Relaxed structures: Li

One point defect at a time was put into pure Li: Li vacancy; Li interstitial; H interstitial. The perfect cell has 48 atoms. Its lattice was held, and the atoms relaxed.

A neutral Li vacancy in Li (P63/mmc), 48-atom cell, relaxed in PBE (GPAW) (doubtful: the k-mesh, or the interpolation on it, may be too coarse):
{"group": "P-62m", "cell": {"a": 10.516, "c": 10.171}, "sites": [["Li", "1a", 0, 0, 0], ["Li", "2c", "1/3", "2/3", 0], ["Li", "2d", "1/3", "2/3", 0.5], ["Li", "3f", 0, 0.497, 0], ["Li", "3g", 0, 0.4991, 0.5], ["Li", "6i", 0, 0.1651, 0.2507], ["Li", "6i", 0, 0.6615, 0.2465], ["Li", "6j", 0.1649, 0.8336, 0], ["Li", "6k", 0.1631, 0.8346, 0.5], ["Li", "12l", 0.1678, 0.4972, 0.251]]}

A neutral Li interstitial in Li (P63/mmc), 48-atom cell, relaxed in PBE (GPAW) (doubtful: the k-mesh, or the interpolation on it, may be too coarse):
{"group": "P-31m", "cell": {"a": 10.516, "c": 10.171}, "sites": [["Li", "1b", 0, 0, 0.5], ["Li", "6k", 0, 0.1661, 0.1213], ["Li", "6k", 0, 0.1938, 0.6596], ["Li", "6k", 0, 0.3185, 0.3849], ["Li", "6k", 0, 0.3476, 0.8902], ["Li", "12l", 0.1652, 0.5086, 0.6244], ["Li", "12l", 0.1706, 0.4969, 0.1312]]}

A neutral H interstitial in Li (P63/mmc), 48-atom cell, relaxed in PBE (GPAW) (doubtful: the k-mesh, or the interpolation on it, may be too coarse):
{"group": "P-31m", "cell": {"a": 10.516, "c": 10.171}, "sites": [["H", "1b", 0, 0, 0.5], ["Li", "6k", 0, 0.1583, 0.6174], ["Li", "6k", 0, 0.1669, 0.1256], ["Li", "6k", 0, 0.3299, 0.8704], ["Li", "6k", 0, 0.3399, 0.3724], ["Li", "12l", 0.1658, 0.5009, 0.1233], ["Li", "12l", 0.1673, 0.4958, 0.6245]]}
